Relaxed structures from a DFT study of W on Zr's site in ZrO2 (P42/nmc)

They can include metastable forms and reference structures, such as a clean host or a free molecule. Learned potentials proposed many of the starting structures, and made any amorphous part.

A periodic cell (O40WZr19, charge -2, net moment 2 μB), relaxed in DD-RSH-CAM:
60
Lattice="3.6008 7.2017 -5.2272 3.6008 7.2017 5.2272 7.2017 -3.6008 -5.2272" pbc="T T T"
O 9.99 2.905 -8.182
O 8.144 4.54 -7.52
Zr 10.119 4.52 -6.597
Zr 6.374 4.413 -6.503
O 6.427 2.617 -5.551
O 10.042 2.738 -5.58
O 6.341 6.268 -5.568
O 9.893 6.262 -5.513
O 13.495 9.825 -5.511
O 4.577 4.41 -5.057
O 8.047 4.451 -4.887
O 8.145 8.064 -4.883
O 8.245 0.878 -4.849
O 11.354 8.2 -4.784
Zr 4.251 2.598 -3.998
Zr 4.533 6.144 -3.996
Zr 8.166 -0.992 -3.883
Zr 7.959 2.652 -3.859
Zr 8.059 6.236 -3.949
Zr 11.639 6.395 -3.911
Zr 8.122 9.879 -3.918
Zr 11.753 9.944 -3.851
O 9.892 2.652 -2.957
O 6.282 6.031 -3.02
O 6.35 10.261 -3.018
O 6.344 -0.929 -2.913
O 6.168 2.706 -2.937
O 9.829 6.359 -2.885
O 9.918 9.949 -2.895
O 2.575 2.659 -2.796
O 4.348 4.515 -2.393
O 8.221 11.801 -2.392
O 4.463 0.864 -2.303
O 8.096 4.406 -2.271
O 11.736 8.177 -2.275
O 8.036 1.041 -2.221
O 8.005 8.226 -2.237
O 4.74 8.354 -2.174
Zr 6.388 11.749 -1.493
Zr 2.639 0.851 -1.354
Zr 6.17 4.514 -1.421
Zr 9.856 4.448 -1.252
Zr 9.83 8.042 -1.343
Zr 6.266 0.945 -1.237
Zr 2.662 4.445 -1.179
W 6.45 8.246 -0.71
O 2.719 2.607 -0.266
O 6.179 2.778 -0.318
O 6.355 6.203 -0.317
O 10.085 6.247 -0.328
O 6.022 10.231 -0.22
O 4.442 4.486 0.246
O 8.235 4.487 0.34
O 8.328 7.974 0.279
O 0.958 0.805 0.359
O 4.559 8.138 0.355
Zr 4.487 6.268 1.279
Zr 8.109 6.235 1.377
O 6.313 6.355 2.281
O 4.426 8.027 2.95

A periodic cell (O40WZr19, charge +2), relaxed in HSE06:
60
Lattice="3.6008 7.2017 -5.2272 3.6008 7.2017 5.2272 7.2017 -3.6008 -5.2272" pbc="T T T"
O 9.962 2.841 -8.095
O 8.058 4.459 -7.578
Zr 6.276 4.475 -6.536
Zr 9.853 4.47 -6.522
O 6.224 2.698 -5.465
O 9.97 2.696 -5.466
O 6.277 6.272 -5.537
O 13.452 9.94 -5.483
O 9.933 6.254 -5.424
O 8.057 0.936 -5.011
O 4.381 4.473 -5.016
O 8.146 4.462 -5.009
O 11.777 8.065 -4.957
O 8.079 8.087 -4.848
Zr 4.518 6.234 -3.966
Zr 8.092 9.971 -3.968
Zr 8.138 -0.832 -3.94
Zr 4.512 2.718 -3.884
Zr 8.107 2.699 -3.884
Zr 8.075 6.231 -3.945
Zr 11.707 9.905 -3.934
Zr 11.638 6.314 -3.845
O 6.302 6.044 -2.978
O 6.309 10.161 -2.976
O 2.688 2.629 -2.919
O 9.906 2.594 -2.868
O 6.303 2.804 -2.868
O 9.851 9.766 -2.866
O 6.379 -1.078 -2.816
O 9.833 6.48 -2.817
O 8.024 0.932 -2.365
O 4.454 4.464 -2.389
O 8.186 4.469 -2.365
O 11.757 8.148 -2.353
O 8.156 11.739 -2.389
O 4.579 0.861 -2.269
O 4.81 8.099 -2.153
O 7.8 8.108 -2.144
Zr 6.318 4.453 -1.389
Zr 6.291 11.753 -1.388
Zr 2.704 0.901 -1.327
Zr 2.736 4.522 -1.307
Zr 9.971 8.135 -1.303
Zr 6.329 0.86 -1.204
Zr 9.881 4.549 -1.204
W 6.305 8.103 -1.101
O 6.277 6.399 -0.386
O 6.3 9.806 -0.381
O 2.725 2.728 -0.307
O 6.353 2.669 -0.255
O 9.864 6.356 -0.195
O 4.614 4.528 0.21
O 8.023 4.545 0.27
O 0.92 0.916 0.373
O 4.62 8.113 0.364
O 7.943 8.09 0.376
Zr 4.494 6.285 1.339
Zr 8.174 6.29 1.391
O 6.315 6.372 2.307
O 4.43 8.139 2.956

A periodic cell (O40WZr19, charge +1, atomic moments summing to 1 μB), relaxed in HSE06:
60
Lattice="3.6008 7.2017 -5.2272 3.6008 7.2017 5.2272 7.2017 -3.6008 -5.2272" pbc="T T T"
O 9.932 2.797 -8.1
O 8.087 4.486 -7.563
Zr 6.312 4.492 -6.536
Zr 9.936 4.481 -6.523
O 6.258 2.718 -5.476
O 9.936 2.682 -5.478
O 6.287 6.29 -5.54
O 9.917 6.287 -5.452
O 13.45 9.936 -5.488
O 8.056 0.919 -4.971
O 4.393 4.49 -4.977
O 8.138 4.481 -4.974
O 8.08 8.096 -4.901
O 11.774 8.069 -4.942
Zr 8.137 -0.864 -3.933
Zr 4.504 2.721 -3.9
Zr 8.103 2.702 -3.892
Zr 4.509 6.276 -3.936
Zr 8.064 6.262 -3.933
Zr 11.637 6.309 -3.865
Zr 8.093 9.931 -3.932
Zr 11.703 9.906 -3.925
O 6.295 6.068 -2.967
O 6.306 10.131 -2.96
O 2.682 2.62 -2.934
O 9.91 2.611 -2.879
O 6.292 2.789 -2.876
O 9.871 9.81 -2.87
O 6.363 -1.025 -2.84
O 9.838 6.425 -2.841
O 4.445 4.454 -2.352
O 8.157 11.752 -2.353
O 4.562 0.876 -2.307
O 8.045 0.938 -2.34
O 8.16 4.462 -2.342
O 11.717 8.12 -2.337
O 4.703 8.075 -2.223
O 7.899 8.127 -2.219
Zr 6.303 4.461 -1.367
Zr 6.303 11.749 -1.366
Zr 2.697 0.898 -1.349
Zr 2.689 4.51 -1.308
Zr 9.873 8.122 -1.296
Zr 6.32 0.879 -1.24
Zr 9.886 4.526 -1.241
W 6.298 8.103 -1.121
O 6.261 6.386 -0.379
O 6.317 9.82 -0.374
O 2.706 2.712 -0.308
O 6.344 2.669 -0.259
O 9.877 6.319 -0.224
O 4.594 4.511 0.249
O 0.911 0.908 0.326
O 8.015 4.538 0.283
O 4.512 8.113 0.302
O 8.073 8.094 0.303
Zr 4.499 6.285 1.326
Zr 8.171 6.293 1.364
O 6.32 6.382 2.288
O 4.438 8.124 2.92

A periodic cell (O40WZr19, atomic moments summing to 2 μB), relaxed in HSE06:
60
Lattice="3.6008 7.2017 -5.2272 3.6008 7.2017 5.2272 7.2017 -3.6008 -5.2272" pbc="T T T"
O 9.914 2.739 -8.124
O 8.093 4.482 -7.563
Zr 6.312 4.498 -6.537
Zr 9.924 4.5 -6.547
O 6.298 2.708 -5.51
O 9.911 2.69 -5.51
O 6.294 6.292 -5.495
O 9.912 6.307 -5.517
O 13.487 9.912 -5.509
O 8.092 8.099 -4.954
O 8.088 0.898 -4.948
O 4.455 4.495 -4.941
O 8.118 4.501 -4.948
O 11.745 8.09 -4.949
Zr 8.112 -0.902 -3.917
Zr 4.503 2.692 -3.929
Zr 8.104 2.699 -3.922
Zr 4.514 6.302 -3.912
Zr 8.096 6.3 -3.917
Zr 11.706 6.29 -3.932
Zr 8.093 9.898 -3.912
Zr 11.704 9.9 -3.923
O 6.309 -0.949 -2.903
O 2.703 2.686 -2.891
O 6.301 2.716 -2.897
O 9.906 2.683 -2.896
O 6.305 6.28 -2.86
O 9.898 6.346 -2.903
O 6.301 9.921 -2.86
O 9.894 9.861 -2.896
O 4.512 0.888 -2.351
O 8.094 0.896 -2.335
O 4.494 4.506 -2.328
O 8.114 4.503 -2.335
O 4.56 8.097 -2.342
O 8.048 8.103 -2.341
O 11.717 8.117 -2.335
O 8.113 11.695 -2.328
Zr 2.704 0.899 -1.309
Zr 6.305 0.905 -1.306
Zr 2.696 4.501 -1.31
Zr 6.303 4.517 -1.3
Zr 9.904 4.493 -1.306
W 6.304 8.1 -1.306
Zr 9.885 8.1 -1.319
Zr 6.304 11.683 -1.3
O 2.713 2.707 -0.268
O 6.323 2.687 -0.282
O 9.898 6.292 -0.289
O 6.306 6.354 -0.276
O 6.303 9.846 -0.276
O 4.489 8.099 0.242
O 8.119 8.102 0.241
O 0.913 0.899 0.273
O 4.55 4.504 0.286
O 8.063 4.51 0.279
Zr 4.503 6.306 1.298
Zr 8.102 6.31 1.295
O 6.302 6.313 2.337
O 4.496 8.11 2.878

A periodic cell (O40WZr19, charge -1, atomic moments summing to 1 μB), relaxed in HSE06:
60
Lattice="3.6008 7.2017 -5.2272 3.6008 7.2017 5.2272 7.2017 -3.6008 -5.2272" pbc="T T T"
O 9.903 2.699 -8.13
O 8.11 4.496 -7.557
Zr 9.945 4.508 -6.556
Zr 6.325 4.507 -6.524
O 6.316 2.705 -5.524
O 9.891 2.699 -5.523
O 6.303 6.311 -5.478
O 9.902 6.319 -5.537
O 13.499 9.904 -5.512
O 8.096 8.105 -4.982
O 8.111 0.893 -4.931
O 4.505 4.506 -4.923
O 8.095 4.512 -4.932
O 11.717 8.099 -4.944
Zr 8.116 -0.914 -3.908
Zr 4.484 2.691 -3.933
Zr 8.105 2.703 -3.92
Zr 4.519 6.325 -3.898
Zr 8.09 6.318 -3.907
Zr 11.721 6.288 -3.947
Zr 8.087 9.882 -3.898
Zr 11.705 9.904 -3.923
O 6.304 -0.905 -2.918
O 2.695 2.696 -2.863
O 6.299 2.693 -2.91
O 9.909 2.71 -2.909
O 9.902 6.31 -2.918
O 9.906 9.906 -2.904
O 6.309 6.243 -2.841
O 6.297 9.965 -2.843
O 4.498 0.901 -2.366
O 4.506 8.069 -2.41
O 8.101 8.138 -2.411
O 8.102 0.913 -2.319
O 4.488 4.496 -2.306
O 8.107 4.492 -2.319
O 11.7 8.109 -2.329
O 8.121 11.71 -2.306
Zr 2.702 0.901 -1.309
Zr 6.3 0.921 -1.321
Zr 2.683 4.498 -1.296
Zr 6.294 4.543 -1.285
Zr 9.908 4.484 -1.32
W 6.303 8.103 -1.31
Zr 9.864 8.097 -1.33
Zr 6.315 11.666 -1.285
O 2.703 2.694 -0.251
O 6.312 2.703 -0.286
O 9.908 6.288 -0.309
O 6.271 6.308 -0.205
O 6.335 9.899 -0.206
O 0.909 0.9 0.246
O 4.443 8.107 0.23
O 8.162 8.1 0.228
O 4.498 4.5 0.304
O 8.092 4.508 0.284
Zr 4.522 6.313 1.294
Zr 8.088 6.32 1.28
O 6.311 6.311 2.366
O 4.508 8.105 2.862

A periodic cell (O40WZr19, charge -2), relaxed in HSE06:
60
Lattice="3.6008 7.2017 -5.2272 3.6008 7.2017 5.2272 7.2017 -3.6008 -5.2272" pbc="T T T"
O 9.977 2.958 -8.186
O 8.083 4.514 -7.542
Zr 10.126 4.529 -6.599
Zr 6.316 4.438 -6.506
O 10.02 2.728 -5.554
O 9.858 6.312 -5.553
O 6.346 2.644 -5.504
O 6.352 6.252 -5.512
O 13.488 9.874 -5.499
O 4.479 4.421 -5.005
O 8.185 0.916 -4.898
O 8.072 4.445 -4.913
O 8.11 8.106 -4.91
O 11.536 8.187 -4.874
Zr 4.248 2.461 -4.169
Zr 8.07 6.244 -3.98
Zr 8.139 -0.983 -3.905
Zr 7.929 2.673 -3.861
Zr 4.557 6.161 -3.93
Zr 11.681 6.372 -3.914
Zr 8.091 9.914 -3.888
Zr 11.743 9.967 -3.88
O 6.322 -1.025 -2.968
O 6.327 6.069 -2.958
O 6.324 10.227 -2.958
O 9.85 2.643 -2.908
O 6.149 2.729 -2.879
O 9.846 6.428 -2.925
O 9.898 9.89 -2.876
O 2.633 2.679 -2.811
O 4.447 0.802 -2.347
O 7.995 0.983 -2.279
O 8.104 4.445 -2.308
O 4.397 4.662 -2.29
O 11.78 8.209 -2.326
O 8.138 11.743 -2.332
O 7.991 8.18 -2.24
O 4.773 8.31 -2.172
Zr 6.211 4.541 -1.372
Zr 6.299 11.741 -1.414
Zr 2.628 0.871 -1.306
Zr 6.238 0.98 -1.255
Zr 9.862 4.453 -1.277
Zr 9.925 8.045 -1.337
Zr 2.686 4.472 -1.198
W 6.573 8.203 -0.824
O 10.31 6.219 -0.433
O 6.252 2.775 -0.273
O 2.73 2.656 -0.25
O 6.317 6.313 -0.216
O 6.022 10.042 -0.248
O 8.471 7.812 0.222
O 4.502 4.506 0.289
O 8.189 4.544 0.282
O 4.451 8.139 0.34
O 1.047 0.793 0.355
Zr 4.428 6.316 1.303
Zr 7.983 6.244 1.447
O 6.215 6.282 2.401
O 4.439 8.048 2.914

A periodic cell (O40WZr19, charge -3, atomic moments summing to 0.9 μB), relaxed in HSE06:
60
Lattice="3.6008 7.2017 -5.2272 3.6008 7.2017 5.2272 7.2017 -3.6008 -5.2272" pbc="T T T"
O 9.866 2.619 -8.16
O 8.1 4.436 -7.572
Zr 9.936 4.501 -6.679
Zr 6.32 4.562 -6.459
O 6.687 2.726 -5.675
O 9.978 2.776 -5.558
O 10.088 6.238 -5.572
O 6.392 6.397 -5.457
O 13.588 9.842 -5.541
O 8.262 0.873 -4.898
O 4.747 4.479 -4.91
O 8.133 4.591 -4.912
O 11.639 8.136 -4.937
O 8.304 8.08 -4.799
Zr 8.039 2.714 -3.964
Zr 8.021 -0.996 -3.935
Zr 4.464 6.304 -3.93
Zr 11.629 6.344 -3.943
Zr 7.964 9.889 -3.853
Zr 11.634 9.942 -3.913
Zr 4.305 2.698 -3.841
Zr 7.982 6.302 -3.835
O 6.255 2.785 -2.977
O 6.259 -0.792 -2.897
O 9.887 2.665 -2.944
O 6.217 6.072 -2.911
O 9.849 6.354 -2.921
O 9.828 9.847 -2.947
O 6.189 10.13 -2.928
O 2.531 2.732 -2.744
O 4.394 8.089 -2.564
O 4.435 0.979 -2.261
O 8.014 1.061 -2.302
O 4.376 4.409 -2.304
O 8.098 4.481 -2.319
O 11.672 8.123 -2.343
O 8.11 11.682 -2.305
O 7.942 8.115 -2.133
Zr 2.566 0.895 -1.394
Zr 6.209 4.434 -1.428
Zr 9.854 8.13 -1.372
Zr 6.236 11.709 -1.414
Zr 6.267 0.877 -1.269
Zr 9.859 4.474 -1.275
Zr 2.611 4.47 -1.222
O 10.062 6.297 -0.357
W 6.656 8.043 -0.407
O 6.353 2.742 -0.324
O 2.737 2.581 -0.236
O 6.212 6.048 -0.175
O 6.351 10.093 -0.175
O 0.888 0.849 0.153
O 4.355 4.439 0.317
O 8.304 4.502 0.296
O 4.72 8.09 0.252
O 8.643 8.255 0.381
Zr 7.975 6.423 1.226
Zr 4.496 6.255 1.304
O 6.251 6.24 2.467
O 4.417 8.066 2.788

A periodic cell (O40WZr19, charge -4), relaxed in HSE06:
60
Lattice="3.6008 7.2017 -5.2272 3.6008 7.2017 5.2272 7.2017 -3.6008 -5.2272" pbc="T T T"
O 9.952 2.682 -8.154
O 8.072 4.457 -7.565
Zr 6.328 4.647 -6.512
Zr 9.902 4.622 -6.504
O 9.837 2.738 -5.569
O 10.05 6.417 -5.584
O 13.302 9.926 -5.622
O 6.361 2.849 -5.536
O 6.318 6.407 -5.503
O 4.355 4.591 -5.042
O 8.293 4.64 -5.021
O 8.043 0.997 -4.912
O 8.116 8.202 -4.926
O 11.676 8.17 -4.895
Zr 4.44 2.833 -4.014
Zr 8.035 2.895 -3.957
Zr 11.664 6.332 -3.996
Zr 11.791 10.027 -3.991
Zr 8.129 -0.827 -3.918
Zr 8.205 9.989 -3.933
Zr 4.744 6.367 -3.742
Zr 7.932 6.404 -3.748
O 6.348 5.036 -3.534
O 6.308 -1.101 -2.959
O 9.862 2.447 -3.014
O 2.682 2.451 -2.968
O 6.365 9.994 -2.995
O 6.271 2.473 -2.934
O 9.876 6.276 -2.873
O 9.979 9.785 -2.928
O 8.058 0.69 -2.261
O 4.393 4.287 -2.343
O 8.221 4.27 -2.3
O 11.752 7.983 -2.305
O 4.573 8.128 -2.34
O 8.128 8.172 -2.315
O 8.186 11.642 -2.343
O 4.505 0.697 -2.229
W 6.343 7.608 -1.735
Zr 6.316 4.738 -1.491
Zr 2.678 0.984 -1.312
Zr 6.31 1.061 -1.259
Zr 2.689 4.596 -1.292
Zr 9.962 8.175 -1.273
Zr 6.307 11.622 -1.319
Zr 9.928 4.56 -1.23
O 2.614 2.764 -0.336
O 6.332 2.84 -0.276
O 10.013 6.359 -0.292
O 6.275 9.899 -0.253
O 6.319 6.437 -0.203
O 4.471 4.577 0.245
O 0.895 0.914 0.294
O 8.158 4.647 0.281
O 4.242 8.095 0.362
O 8.371 8.166 0.361
Zr 4.435 6.335 1.325
Zr 8.118 6.424 1.349
O 6.283 6.264 2.327
O 4.459 7.951 2.934

A periodic cell (O40WZr19, charge -2, atomic moments summing to 1.9 μB), relaxed in HSE06:
60
Lattice="3.6008 7.2017 -5.2272 3.6008 7.2017 5.2272 7.2017 -3.6008 -5.2272" pbc="T T T"
O 9.992 2.906 -8.172
O 8.146 4.534 -7.534
Zr 10.125 4.518 -6.594
Zr 6.378 4.416 -6.509
O 10.037 2.736 -5.565
O 6.336 6.266 -5.551
O 6.427 2.623 -5.535
O 9.89 6.256 -5.5
O 13.476 9.823 -5.496
O 4.564 4.414 -5.078
O 8.242 0.879 -4.863
O 8.053 4.452 -4.901
O 8.144 8.065 -4.894
O 11.345 8.192 -4.786
Zr 4.256 2.604 -4.007
Zr 4.532 6.151 -3.994
Zr 8.162 -0.987 -3.882
Zr 7.969 2.656 -3.861
Zr 8.058 6.24 -3.946
Zr 11.633 6.384 -3.901
Zr 8.121 9.88 -3.921
Zr 11.748 9.938 -3.859
O 6.279 6.037 -3.007
O 6.351 10.269 -3.015
O 6.344 -0.923 -2.896
O 6.171 2.707 -2.925
O 9.898 2.656 -2.938
O 9.824 6.36 -2.864
O 9.912 9.924 -2.876
O 2.583 2.66 -2.786
O 4.353 4.517 -2.408
O 8.224 11.792 -2.408
O 4.46 0.86 -2.319
O 8.094 4.408 -2.287
O 11.737 8.171 -2.285
O 8.037 1.036 -2.231
O 7.985 8.209 -2.243
O 4.756 8.358 -2.181
Zr 6.395 11.742 -1.486
Zr 6.175 4.514 -1.411
Zr 2.642 0.854 -1.349
Zr 9.858 4.45 -1.254
Zr 9.83 8.048 -1.345
Zr 6.265 0.936 -1.238
Zr 2.666 4.443 -1.186
W 6.464 8.255 -0.717
O 2.726 2.609 -0.255
O 6.195 2.776 -0.303
O 6.358 6.222 -0.31
O 10.086 6.25 -0.315
O 5.994 10.221 -0.208
O 4.457 4.49 0.225
O 0.948 0.807 0.34
O 8.219 4.491 0.32
O 8.333 7.979 0.275
O 4.566 8.134 0.34
Zr 4.487 6.27 1.278
Zr 8.104 6.236 1.378
O 6.308 6.344 2.301
O 4.431 8.042 2.929

A periodic cell (O40WZr19, charge +2), relaxed in DD-RSH-CAM:
60
Lattice="3.6008 7.2017 -5.2272 3.6008 7.2017 5.2272 7.2017 -3.6008 -5.2272" pbc="T T T"
O 9.966 2.845 -8.103
O 8.05 4.452 -7.571
Zr 6.273 4.477 -6.538
Zr 9.84 4.468 -6.522
O 6.221 2.704 -5.478
O 9.975 2.693 -5.477
O 6.284 6.268 -5.546
O 13.449 9.937 -5.488
O 9.922 6.258 -5.43
O 8.049 0.94 -4.999
O 4.376 4.47 -5.01
O 8.154 4.458 -4.998
O 11.764 8.062 -4.945
O 8.076 8.093 -4.841
Zr 4.52 6.228 -3.97
Zr 8.089 9.977 -3.97
Zr 8.135 -0.833 -3.942
Zr 4.512 2.715 -3.885
Zr 8.106 2.699 -3.879
Zr 8.076 6.232 -3.947
Zr 11.707 9.905 -3.936
Zr 11.637 6.313 -3.841
O 6.304 6.018 -2.996
O 6.305 10.186 -2.995
O 2.687 2.625 -2.926
O 9.905 2.578 -2.878
O 6.305 2.82 -2.878
O 9.846 9.76 -2.876
O 6.378 -1.093 -2.824
O 9.833 6.498 -2.825
O 8.011 0.933 -2.354
O 4.452 4.461 -2.383
O 8.199 4.47 -2.355
O 8.158 11.742 -2.382
O 4.582 0.869 -2.261
O 11.765 8.155 -2.346
O 4.818 8.101 -2.15
O 7.789 8.106 -2.143
Zr 6.321 4.449 -1.399
Zr 6.289 11.758 -1.398
Zr 2.703 0.899 -1.331
Zr 2.739 4.522 -1.308
Zr 9.983 8.136 -1.301
Zr 6.327 0.861 -1.194
Zr 9.883 4.546 -1.193
W 6.304 8.102 -1.092
O 6.277 6.394 -0.384
O 6.298 9.811 -0.382
O 2.718 2.731 -0.319
O 6.355 2.67 -0.261
O 9.877 6.351 -0.201
O 4.616 4.53 0.215
O 8.036 4.548 0.282
O 0.923 0.911 0.382
O 4.608 8.115 0.379
O 7.963 8.088 0.386
Zr 4.497 6.287 1.34
Zr 8.175 6.29 1.394
O 6.318 6.377 2.3
O 4.425 8.134 2.965

A periodic cell (O40WZr19, charge +1, atomic moments summing to 1 μB), relaxed in DD-RSH-CAM:
60
Lattice="3.6008 7.2017 -5.2272 3.6008 7.2017 5.2272 7.2017 -3.6008 -5.2272" pbc="T T T"
O 9.929 2.795 -8.109
O 8.088 4.491 -7.555
Zr 6.315 4.489 -6.536
Zr 9.932 4.482 -6.522
O 6.292 6.286 -5.552
O 6.252 2.717 -5.492
O 9.942 2.684 -5.493
O 9.913 6.286 -5.459
O 13.446 9.935 -5.497
O 8.054 0.922 -4.96
O 4.388 4.491 -4.972
O 8.139 4.48 -4.961
O 8.082 8.099 -4.889
O 11.762 8.07 -4.931
Zr 8.141 -0.864 -3.937
Zr 4.507 2.722 -3.901
Zr 8.102 2.701 -3.892
Zr 4.506 6.271 -3.938
Zr 8.063 6.263 -3.937
Zr 11.627 6.311 -3.863
Zr 8.095 9.934 -3.938
Zr 11.702 9.904 -3.925
O 6.292 6.049 -2.983
O 6.31 10.151 -2.979
O 2.678 2.616 -2.946
O 9.908 2.601 -2.885
O 6.294 2.8 -2.884
O 9.872 9.811 -2.88
O 6.372 -1.03 -2.844
O 9.833 6.43 -2.844
O 4.564 0.878 -2.297
O 8.042 0.941 -2.328
O 4.444 4.449 -2.346
O 8.163 4.461 -2.33
O 11.716 8.114 -2.328
O 8.158 11.756 -2.347
O 4.708 8.078 -2.214
O 7.894 8.123 -2.208
Zr 6.302 4.459 -1.372
Zr 6.302 11.749 -1.371
Zr 2.7 0.9 -1.349
Zr 2.687 4.512 -1.308
Zr 9.875 8.121 -1.294
Zr 6.318 0.879 -1.235
Zr 9.889 4.527 -1.236
W 6.3 8.103 -1.115
O 6.263 6.388 -0.379
O 6.312 9.819 -0.377
O 2.702 2.714 -0.322
O 6.349 2.671 -0.269
O 9.885 6.318 -0.23
O 0.91 0.903 0.336
O 4.596 4.511 0.254
O 8.027 4.538 0.294
O 4.499 8.112 0.316
O 8.082 8.094 0.319
Zr 4.495 6.282 1.324
Zr 8.18 6.293 1.367
O 6.322 6.386 2.277
O 4.439 8.122 2.929

A periodic cell (O40WZr19, atomic moments summing to 2 μB), relaxed in DD-RSH-CAM:
60
Lattice="3.6008 7.2017 -5.2272 3.6008 7.2017 5.2272 7.2017 -3.6008 -5.2272" pbc="T T T"
O 9.915 2.737 -8.137
O 8.095 4.485 -7.549
Zr 6.312 4.5 -6.541
Zr 9.925 4.5 -6.545
O 6.293 2.708 -5.526
O 9.917 2.69 -5.525
O 6.296 6.292 -5.511
O 9.911 6.306 -5.521
O 13.489 9.91 -5.523
O 8.093 0.898 -4.933
O 4.459 4.493 -4.939
O 8.114 4.501 -4.934
O 8.094 8.1 -4.941
O 11.742 8.089 -4.934
Zr 8.112 -0.901 -3.917
Zr 4.503 2.692 -3.929
Zr 8.104 2.7 -3.92
Zr 4.511 6.299 -3.916
Zr 8.095 6.298 -3.915
Zr 11.705 6.291 -3.927
Zr 8.094 9.9 -3.916
Zr 11.705 9.9 -3.923
O 6.311 -0.946 -2.906
O 2.702 2.688 -2.904
O 6.3 2.714 -2.912
O 9.907 2.687 -2.911
O 6.303 6.267 -2.879
O 9.897 6.344 -2.907
O 6.302 9.934 -2.879
O 9.893 9.863 -2.911
O 4.513 0.889 -2.334
O 8.095 0.892 -2.319
O 4.495 4.505 -2.323
O 8.114 4.508 -2.32
O 4.562 8.092 -2.334
O 8.046 8.107 -2.333
O 11.713 8.117 -2.322
O 8.112 11.697 -2.324
Zr 2.703 0.899 -1.311
Zr 6.305 0.906 -1.303
Zr 2.694 4.5 -1.314
Zr 6.304 4.518 -1.303
Zr 9.905 4.492 -1.303
W 6.304 8.099 -1.305
Zr 9.884 8.1 -1.317
Zr 6.305 11.682 -1.301
O 2.71 2.707 -0.283
O 6.322 2.69 -0.296
O 9.899 6.293 -0.294
O 6.311 6.354 -0.284
O 6.298 9.845 -0.284
O 0.91 0.898 0.286
O 4.546 4.506 0.289
O 8.066 4.51 0.293
O 4.476 8.1 0.26
O 8.133 8.1 0.26
Zr 4.503 6.307 1.299
Zr 8.105 6.307 1.3
O 6.304 6.309 2.323
O 4.494 8.108 2.893

A periodic cell (O40WZr19, charge -1, atomic moments summing to 1 μB), relaxed in DD-RSH-CAM:
60
Lattice="3.6008 7.2017 -5.2272 3.6008 7.2017 5.2272 7.2017 -3.6008 -5.2272" pbc="T T T"
O 9.904 2.706 -8.142
O 8.105 4.501 -7.544
Zr 9.942 4.511 -6.556
Zr 6.321 4.51 -6.523
O 6.31 2.706 -5.541
O 9.9 2.699 -5.539
O 6.308 6.311 -5.494
O 9.898 6.32 -5.545
O 13.502 9.901 -5.526
O 8.098 8.109 -4.963
O 8.111 0.896 -4.918
O 4.499 4.507 -4.917
O 8.096 4.509 -4.917
O 11.71 8.1 -4.928
Zr 8.115 -0.914 -3.905
Zr 4.487 2.69 -3.941
Zr 8.104 2.702 -3.92
Zr 4.519 6.322 -3.895
Zr 8.091 6.318 -3.902
Zr 11.723 6.284 -3.946
Zr 8.085 9.884 -3.895
Zr 11.703 9.903 -3.923
O 6.301 -0.902 -2.926
O 2.697 2.697 -2.879
O 6.295 2.698 -2.926
O 9.912 2.711 -2.925
O 6.304 6.227 -2.863
O 9.907 6.307 -2.927
O 9.901 9.901 -2.916
O 6.3 9.979 -2.864
O 4.505 8.096 -2.39
O 8.101 8.109 -2.389
O 4.496 0.905 -2.349
O 8.101 0.912 -2.303
O 4.485 4.496 -2.299
O 8.107 4.497 -2.303
O 11.702 8.108 -2.317
O 8.12 11.712 -2.299
Zr 2.703 0.901 -1.308
Zr 6.297 0.918 -1.319
Zr 2.684 4.496 -1.296
Zr 6.294 4.54 -1.288
Zr 9.912 4.484 -1.32
W 6.302 8.102 -1.309
Zr 9.865 8.095 -1.328
Zr 6.312 11.665 -1.287
O 2.698 2.694 -0.267
O 6.312 2.704 -0.3
O 9.914 6.286 -0.317
O 6.308 6.306 -0.226
O 6.303 9.9 -0.226
O 4.429 8.102 0.247
O 8.182 8.104 0.249
O 0.908 0.896 0.263
O 4.506 4.498 0.311
O 8.101 4.505 0.3
Zr 4.518 6.314 1.286
Zr 8.084 6.32 1.281
O 6.308 6.31 2.348
O 4.511 8.101 2.878

A periodic cell (O40WZr19, charge -2), relaxed in DD-RSH-CAM:
60
Lattice="3.6008 7.2017 -5.2272 3.6008 7.2017 5.2272 7.2017 -3.6008 -5.2272" pbc="T T T"
O 9.969 2.951 -8.192
O 8.084 4.528 -7.525
Zr 10.132 4.536 -6.607
Zr 6.319 4.436 -6.499
O 10.017 2.734 -5.564
O 9.861 6.31 -5.558
O 6.35 2.635 -5.518
O 6.354 6.258 -5.524
O 13.509 9.867 -5.511
O 4.497 4.423 -4.995
O 8.191 0.912 -4.883
O 8.05 4.445 -4.892
O 8.124 8.109 -4.897
O 11.521 8.19 -4.86
Zr 4.245 2.465 -4.178
Zr 8.072 6.248 -3.982
Zr 8.139 -0.995 -3.91
Zr 7.918 2.667 -3.856
Zr 4.555 6.157 -3.932
Zr 11.674 6.378 -3.918
Zr 8.095 9.92 -3.888
Zr 11.74 9.964 -3.875
O 6.326 -1.023 -2.976
O 6.331 6.062 -2.968
O 6.321 10.224 -2.968
O 9.852 2.641 -2.92
O 6.139 2.725 -2.888
O 9.843 6.418 -2.93
O 9.903 9.907 -2.888
O 2.631 2.663 -2.832
O 4.448 0.787 -2.333
O 7.995 1 -2.263
O 8.101 4.432 -2.287
O 4.391 4.67 -2.283
O 11.777 8.198 -2.315
O 8.139 11.74 -2.328
O 8.007 8.184 -2.232
O 4.756 8.312 -2.191
Zr 6.203 4.551 -1.376
Zr 6.301 11.745 -1.431
Zr 2.625 0.869 -1.311
Zr 6.233 0.986 -1.251
Zr 9.86 4.446 -1.273
Zr 9.921 8.032 -1.33
Zr 2.685 4.48 -1.19
W 6.576 8.213 -0.825
O 10.297 6.214 -0.432
O 2.728 2.656 -0.265
O 6.245 2.784 -0.284
O 6.333 6.31 -0.217
O 6.03 10.059 -0.248
O 8.462 7.809 0.236
O 4.492 4.51 0.296
O 8.207 4.533 0.301
O 4.461 8.142 0.342
O 1.049 0.788 0.358
Zr 4.428 6.32 1.297
Zr 7.994 6.235 1.454
O 6.213 6.286 2.386
O 4.434 8.047 2.921
